Relaxed structures: TiSTe

Biaxial strain was applied to TiSTe in the (0001) plane. Positive strain is tensile. Indices refer to the conventional cell of the ordered crystal (P-3m1). The atoms and the rest of the lattice relaxed, so that the only stress is the imposed one.

TiSTe (P-3m1), -1.5% biaxial strain in the (0001) plane, relaxed in r2SCAN+rVV10 (our DFT code):
{"group": "P-3m1", "cell": {"a": 3.507, "c": 12.61}, "sites": [["S", "2d", "1/3", "2/3", 0.1091], ["Te", "2d", "1/3", "2/3", 0.645], ["Ti", "1a", 0, 0, 0], ["Ti", "1b", 0, 0, 0.5]]}

TiSTe (P-3m1), -1.5% biaxial strain in the (0001) plane, relaxed in rVV10 (our DFT code):
{"group": "P-3m1", "cell": {"a": 3.541, "c": 12.628}, "sites": [["S", "2d", "1/3", "2/3", 0.1102], ["Te", "2d", "1/3", "2/3", 0.6475], ["Ti", "1a", 0, 0, 0], ["Ti", "1b", 0, 0, 0.5]]}

TiSTe (P-3m1), -1.5% biaxial strain in the (0001) plane, relaxed in LDA (VASP):
{"group": "P-3m1", "cell": {"a": 3.411, "c": 12.074}, "sites": [["S", "2d", "1/3", "2/3", 0.1155], ["Te", "2d", "1/3", "2/3", 0.6533], ["Ti", "1a", 0, 0, 0], ["Ti", "1b", 0, 0, 0.5]]}

TiSTe (P-3m1), -3% biaxial strain in the (0001) plane, relaxed in r2SCAN+rVV10 (our DFT code):
{"group": "P-3m1", "cell": {"a": 3.454, "c": 12.718}, "sites": [["S", "2d", "1/3", "2/3", 0.1098], ["Te", "2d", "1/3", "2/3", 0.6457], ["Ti", "1a", 0, 0, 0], ["Ti", "1b", 0, 0, 0.5]]}

TiSTe (P-3m1), -3% biaxial strain in the (0001) plane, relaxed in rVV10 (our DFT code):
{"group": "P-3m1", "cell": {"a": 3.487, "c": 12.758}, "sites": [["S", "2d", "1/3", "2/3", 0.1108], ["Te", "2d", "1/3", "2/3", 0.6482], ["Ti", "1a", 0, 0, 0], ["Ti", "1b", 0, 0, 0.5]]}

TiSTe (P-3m1), -3% biaxial strain in the (0001) plane, relaxed in LDA (VASP):
{"group": "P-3m1", "cell": {"a": 3.359, "c": 12.238}, "sites": [["S", "2d", "1/3", "2/3", 0.1157], ["Te", "2d", "1/3", "2/3", 0.6539], ["Ti", "1a", 0, 0, 0], ["Ti", "1b", 0, 0, 0.5]]}

TiSTe (P-3m1), -4.5% biaxial strain in the (0001) plane, relaxed in r2SCAN+rVV10 (our DFT code):
{"group": "P-3m1", "cell": {"a": 3.4, "c": 12.845}, "sites": [["S", "2d", "1/3", "2/3", 0.1104], ["Te", "2d", "1/3", "2/3", 0.6466], ["Ti", "1a", 0, 0, 0], ["Ti", "1b", 0, 0, 0.5]]}

TiSTe (P-3m1), -4.5% biaxial strain in the (0001) plane, relaxed in rVV10 (our DFT code):
{"group": "P-3m1", "cell": {"a": 3.433, "c": 12.902}, "sites": [["S", "2d", "1/3", "2/3", 0.1112], ["Te", "2d", "1/3", "2/3", 0.649], ["Ti", "1a", 0, 0, 0], ["Ti", "1b", 0, 0, 0.5]]}

TiSTe (P-3m1), -4.5% biaxial strain in the (0001) plane, relaxed in LDA (VASP):
{"group": "P-3m1", "cell": {"a": 3.307, "c": 12.383}, "sites": [["S", "2d", "1/3", "2/3", 0.116], ["Te", "2d", "1/3", "2/3", 0.6543], ["Ti", "1a", 0, 0, 0], ["Ti", "1b", 0, 0, 0.5]]}

TiSTe (P-3m1), -4.5% biaxial strain in the (0001) plane, other dimensions held, relaxed in r2SCAN+rVV10 (our DFT code):
{"group": "P-3m1", "cell": {"a": 3.4, "c": 12.504}, "sites": [["S", "2d", "1/3", "2/3", 0.113], ["Te", "2d", "1/3", "2/3", 0.6497], ["Ti", "1a", 0, 0, 0], ["Ti", "1b", 0, 0, 0.5]]}

TiSTe (P-3m1), -4.5% biaxial strain in the (0001) plane, other dimensions held, relaxed in rVV10 (our DFT code):
{"group": "P-3m1", "cell": {"a": 3.433, "c": 12.503}, "sites": [["S", "2d", "1/3", "2/3", 0.1141], ["Te", "2d", "1/3", "2/3", 0.6524], ["Ti", "1a", 0, 0, 0], ["Ti", "1b", 0, 0, 0.5]]}

TiSTe (P-3m1), -4.5% biaxial strain in the (0001) plane, other dimensions held, relaxed in LDA (VASP):
{"group": "P-3m1", "cell": {"a": 3.307, "c": 11.919}, "sites": [["S", "2d", "1/3", "2/3", 0.1198], ["Te", "2d", "1/3", "2/3", 0.6584], ["Ti", "1a", 0, 0, 0], ["Ti", "1b", 0, 0, 0.5]]}
